Relaxed structures: Fe2GeSi

In Fe2GeSi, one Si atom in 8 was replaced by Al or Sb. All runs used one cell of 32 atoms, in which the atoms and the lattice relaxed.

Fe2GeSi (P4/mmm), relaxed in r2SCAN:
{"group": "P4/mmm", "cell": {"a": 2.788, "c": 5.608}, "sites": [["Fe", "2g", 0, 0, 0.2592], ["Ge", "1c", 0.5, 0.5, 0], ["Si", "1d", 0.5, 0.5, 0.5]]}

Fe2GeSi (P4/mmm), relaxed in r2SCAN+SOC:
{"group": "P4/mmm", "cell": {"a": 2.788, "c": 5.607}, "sites": [["Fe", "2g", 0, 0, 0.2591], ["Ge", "1c", 0.5, 0.5, 0], ["Si", "1d", 0.5, 0.5, 0.5]]}

Al substituting for Si in Fe2GeSi (P4/mmm), 1 in 8, relaxed in r2SCAN:
{"group": "I4/mmm", "cell": {"a": 7.905, "c": 11.209}, "sites": [["Al", "2a", 0, 0, 0], ["Fe", "16n", 0, 0.2489, 0.3797], ["Fe", "16n", 0, 0.2549, 0.1226], ["Ge", "4d", 0, 0.5, 0.25], ["Ge", "4e", 0, 0, 0.2477], ["Ge", "8f", 0.25, 0.25, 0.25], ["Si", "2b", 0, 0, 0.5], ["Si", "4c", 0, 0.5, 0], ["Si", "8h", 0.2485, 0.2485, 0]]}

Al substituting for Si in Fe2GeSi (P4/mmm), 1 in 8, relaxed in PBEsol:
{"group": "I4/mmm", "cell": {"a": 7.906, "c": 11.207}, "sites": [["Al", "2a", 0, 0, 0], ["Fe", "16n", 0, 0.2487, 0.3796], ["Fe", "16n", 0, 0.2552, 0.1229], ["Ge", "4d", 0, 0.5, 0.25], ["Ge", "4e", 0, 0, 0.2477], ["Ge", "8f", 0.25, 0.25, 0.25], ["Si", "2b", 0, 0, 0.5], ["Si", "4c", 0, 0.5, 0], ["Si", "8h", 0.2484, 0.2484, 0]]}

Al substituting for Si in Fe2GeSi (P4/mmm), 1 in 8, relaxed in r2SCAN+SOC:
{"group": "I4/mmm", "cell": {"a": 7.906, "c": 11.21}, "sites": [["Al", "2a", 0, 0, 0], ["Fe", "16n", 0, 0.2489, 0.3797], ["Fe", "16n", 0, 0.2549, 0.1226], ["Ge", "4d", 0, 0.5, 0.25], ["Ge", "4e", 0, 0, 0.2477], ["Ge", "8f", 0.25, 0.25, 0.25], ["Si", "2b", 0, 0, 0.5], ["Si", "4c", 0, 0.5, 0], ["Si", "8h", 0.2485, 0.2485, 0]]}

Sb substituting for Si in Fe2GeSi (P4/mmm), 1 in 8, relaxed in r2SCAN:
{"group": "I4/mmm", "cell": {"a": 7.979, "c": 11.332}, "sites": [["Fe", "16n", 0, 0.2493, 0.3801], ["Fe", "16n", 0, 0.2578, 0.123], ["Ge", "4d", 0, 0.5, 0.25], ["Ge", "4e", 0, 0, 0.2564], ["Ge", "8f", 0.25, 0.25, 0.25], ["Sb", "2a", 0, 0, 0], ["Si", "2b", 0, 0, 0.5], ["Si", "4c", 0, 0.5, 0], ["Si", "8h", 0.2434, 0.2434, 0.5]]}

Sb substituting for Si in Fe2GeSi (P4/mmm), 1 in 8, relaxed in PBEsol:
{"group": "I4/mmm", "cell": {"a": 7.977, "c": 11.331}, "sites": [["Fe", "16n", 0, 0.2493, 0.3799], ["Fe", "16n", 0, 0.258, 0.1232], ["Ge", "4d", 0, 0.5, 0.25], ["Ge", "4e", 0, 0, 0.2559], ["Ge", "8f", 0.25, 0.25, 0.25], ["Sb", "2a", 0, 0, 0], ["Si", "2b", 0, 0, 0.5], ["Si", "4c", 0, 0.5, 0], ["Si", "8h", 0.2437, 0.2437, 0.5]]}

Sb substituting for Si in Fe2GeSi (P4/mmm), 1 in 8, relaxed in r2SCAN+SOC:
{"group": "I4/mmm", "cell": {"a": 7.979, "c": 11.334}, "sites": [["Fe", "16n", 0, 0.2493, 0.3801], ["Fe", "16n", 0, 0.2579, 0.123], ["Ge", "4d", 0, 0.5, 0.25], ["Ge", "4e", 0, 0, 0.2564], ["Ge", "8f", 0.25, 0.25, 0.25], ["Sb", "2a", 0, 0, 0], ["Si", "2b", 0, 0, 0.5], ["Si", "4c", 0, 0.5, 0], ["Si", "8h", 0.2434, 0.2434, 0.5]]}
